Relaxed structures: Sc5Si3

In Sc5Si3, one Sc atom in 20 (15-fold site) was replaced by Mg, Mo or Bi. All runs used one cell of 32 atoms, in which the atoms and the lattice relaxed.

Mg substituting for Sc (15-fold site) in Sc5Si3 (P63/mcm), 1 in 20, relaxed in r2SCAN:
{"group": "Amm2", "cell": {"a": 11.711, "b": 13.627, "c": 7.876}, "sites": [["Mg", "2b", 0.5, 0, 0.2379], ["Sc", "2a", 0, 0, 0.2431], ["Sc", "4c", 0.2488, 0, 0.7562], ["Sc", "4d", 0, 0.1209, 0.8786], ["Sc", "4e", 0.5, 0.1221, 0.8807], ["Sc", "8f", 0.1246, 0.1685, 0.5005], ["Sc", "8f", 0.2506, 0.1209, 0.1212], ["Sc", "8f", 0.3751, 0.1636, 0.498], ["Si", "2a", 0, 0, 0.6041], ["Si", "2b", 0.5, 0, 0.6118], ["Si", "4c", 0.2414, 0, 0.3966], ["Si", "4d", 0, 0.1972, 0.1978], ["Si", "4e", 0.5, 0.1996, 0.1959], ["Si", "8f", 0.2508, 0.1973, 0.8032]]}

Mg substituting for Sc (15-fold site) in Sc5Si3 (P63/mcm), 1 in 20, relaxed in PBEsol:
{"group": "Amm2", "cell": {"a": 11.539, "b": 13.528, "c": 7.817}, "sites": [["Mg", "2b", 0.5, 0, 0.2391], ["Sc", "2a", 0, 0, 0.2421], ["Sc", "4c", 0.2486, 0, 0.7561], ["Sc", "4d", 0, 0.1207, 0.8784], ["Sc", "4e", 0.5, 0.1224, 0.8809], ["Sc", "8f", 0.1246, 0.1689, 0.5006], ["Sc", "8f", 0.2501, 0.1211, 0.1212], ["Sc", "8f", 0.375, 0.1632, 0.4978], ["Si", "2a", 0, 0, 0.6022], ["Si", "2b", 0.5, 0, 0.6125], ["Si", "4c", 0.2403, 0, 0.3976], ["Si", "4d", 0, 0.1976, 0.1983], ["Si", "4e", 0.5, 0.2008, 0.1963], ["Si", "8f", 0.2512, 0.1977, 0.8026]]}

Mg substituting for Sc (15-fold site) in Sc5Si3 (P63/mcm), 1 in 20, relaxed in HSE06:
{"group": "Amm2", "cell": {"a": 11.704, "b": 13.591, "c": 7.855}, "sites": [["Mg", "2a", 0, 0, 0.236], ["Sc", "2b", 0.5, 0, 0.2419], ["Sc", "4c", 0.2505, 0, 0.7584], ["Sc", "4d", 0, 0.1207, 0.8821], ["Sc", "4e", 0.5, 0.1201, 0.8793], ["Sc", "8f", 0.1248, 0.1636, 0.4978], ["Sc", "8f", 0.2491, 0.1199, 0.12], ["Sc", "8f", 0.3756, 0.1684, 0.5005], ["Si", "2a", 0, 0, 0.6108], ["Si", "2b", 0.5, 0, 0.6032], ["Si", "4c", 0.2587, 0, 0.3975], ["Si", "4d", 0, 0.2003, 0.1965], ["Si", "4e", 0.5, 0.1977, 0.1984], ["Si", "8f", 0.2492, 0.1979, 0.8026]]}

Mo substituting for Sc (15-fold site) in Sc5Si3 (P63/mcm), 1 in 20, relaxed in r2SCAN:
{"group": "Amm2", "cell": {"a": 11.515, "b": 13.578, "c": 7.874}, "sites": [["Mo", "2b", 0.5, 0, 0.2652], ["Sc", "2a", 0, 0, 0.2401], ["Sc", "4c", 0.2479, 0, 0.7511], ["Sc", "4d", 0, 0.1221, 0.88], ["Sc", "4e", 0.5, 0.1216, 0.877], ["Sc", "8f", 0.1264, 0.1645, 0.4979], ["Sc", "8f", 0.2561, 0.1215, 0.1229], ["Sc", "8f", 0.3776, 0.1696, 0.4999], ["Si", "2a", 0, 0, 0.6064], ["Si", "2b", 0.5, 0, 0.6001], ["Si", "4c", 0.2681, 0, 0.3927], ["Si", "4d", 0, 0.1978, 0.1972], ["Si", "4e", 0.5, 0.1869, 0.196], ["Si", "8f", 0.25, 0.1964, 0.8042]]}

Mo substituting for Sc (15-fold site) in Sc5Si3 (P63/mcm), 1 in 20, relaxed in PBEsol:
{"group": "Amm2", "cell": {"a": 11.357, "b": 13.473, "c": 7.812}, "sites": [["Mo", "2a", 0, 0, 0.2631], ["Sc", "2b", 0.5, 0, 0.2396], ["Sc", "4c", 0.252, 0, 0.7521], ["Sc", "4d", 0, 0.121, 0.8772], ["Sc", "4e", 0.5, 0.1218, 0.8805], ["Sc", "8f", 0.1227, 0.1706, 0.5007], ["Sc", "8f", 0.2445, 0.1212, 0.1226], ["Sc", "8f", 0.3736, 0.1636, 0.4976], ["Si", "2a", 0, 0, 0.5974], ["Si", "2b", 0.5, 0, 0.6062], ["Si", "4c", 0.2305, 0, 0.3938], ["Si", "4d", 0, 0.1871, 0.1969], ["Si", "4e", 0.5, 0.1987, 0.1977], ["Si", "8f", 0.2508, 0.1971, 0.8035]]}

Mo substituting for Sc (15-fold site) in Sc5Si3 (P63/mcm), 1 in 20, relaxed in HSE06:
{"group": "Amm2", "cell": {"a": 11.501, "b": 13.548, "c": 7.852}, "sites": [["Mo", "2a", 0, 0, 0.2658], ["Sc", "2b", 0.5, 0, 0.2394], ["Sc", "4c", 0.252, 0, 0.7517], ["Sc", "4d", 0, 0.1215, 0.8777], ["Sc", "4e", 0.5, 0.1217, 0.8805], ["Sc", "8f", 0.1222, 0.1691, 0.4995], ["Sc", "8f", 0.2439, 0.1213, 0.1225], ["Sc", "8f", 0.3735, 0.1648, 0.4979], ["Si", "2a", 0, 0, 0.6012], ["Si", "2b", 0.5, 0, 0.6051], ["Si", "4c", 0.2316, 0, 0.3928], ["Si", "4d", 0, 0.1875, 0.1962], ["Si", "4e", 0.5, 0.1981, 0.1976], ["Si", "8f", 0.2499, 0.1966, 0.8039]]}

Bi substituting for Sc (15-fold site) in Sc5Si3 (P63/mcm), 1 in 20, relaxed in r2SCAN:
{"group": "Amm2", "cell": {"a": 11.682, "b": 13.72, "c": 7.91}, "sites": [["Bi", "2b", 0.5, 0, 0.2066], ["Sc", "2a", 0, 0, 0.2431], ["Sc", "4c", 0.25, 0, 0.754], ["Sc", "4d", 0, 0.1213, 0.8763], ["Sc", "4e", 0.5, 0.1263, 0.8831], ["Sc", "8f", 0.1242, 0.1709, 0.5013], ["Sc", "8f", 0.2475, 0.123, 0.1239], ["Sc", "8f", 0.3751, 0.158, 0.4968], ["Si", "2a", 0, 0, 0.6013], ["Si", "2b", 0.5, 0, 0.6334], ["Si", "4c", 0.2293, 0, 0.3991], ["Si", "4d", 0, 0.1961, 0.1967], ["Si", "4e", 0.5, 0.2093, 0.195], ["Si", "8f", 0.2538, 0.1965, 0.8047]]}

Bi substituting for Sc (15-fold site) in Sc5Si3 (P63/mcm), 1 in 20, relaxed in PBEsol:
{"group": "Amm2", "cell": {"a": 11.498, "b": 13.618, "c": 7.841}, "sites": [["Bi", "2b", 0.5, 0, 0.214], ["Sc", "2a", 0, 0, 0.2396], ["Sc", "4c", 0.2507, 0, 0.7548], ["Sc", "4d", 0, 0.1211, 0.8754], ["Sc", "4e", 0.5, 0.1253, 0.8857], ["Sc", "8f", 0.1246, 0.172, 0.5009], ["Sc", "8f", 0.2477, 0.1225, 0.1233], ["Sc", "8f", 0.3751, 0.1575, 0.4963], ["Si", "2a", 0, 0, 0.597], ["Si", "2b", 0.5, 0, 0.6331], ["Si", "4c", 0.2276, 0, 0.4008], ["Si", "4d", 0, 0.1964, 0.1969], ["Si", "4e", 0.5, 0.2108, 0.1966], ["Si", "8f", 0.2552, 0.1972, 0.8035]]}

Bi substituting for Sc (15-fold site) in Sc5Si3 (P63/mcm), 1 in 20, relaxed in HSE06:
{"group": "Amm2", "cell": {"a": 11.683, "b": 13.685, "c": 7.893}, "sites": [["Bi", "2b", 0.5, 0, 0.2077], ["Sc", "2a", 0, 0, 0.2432], ["Sc", "4c", 0.2494, 0, 0.7546], ["Sc", "4d", 0, 0.1208, 0.8772], ["Sc", "4e", 0.5, 0.1256, 0.883], ["Sc", "8f", 0.124, 0.1702, 0.5012], ["Sc", "8f", 0.2473, 0.1227, 0.1231], ["Sc", "8f", 0.3753, 0.1587, 0.4972], ["Si", "2a", 0, 0, 0.602], ["Si", "2b", 0.5, 0, 0.6319], ["Si", "4c", 0.2313, 0, 0.3986], ["Si", "4d", 0, 0.1967, 0.1975], ["Si", "4e", 0.5, 0.2091, 0.1949], ["Si", "8f", 0.253, 0.1969, 0.8044]]}
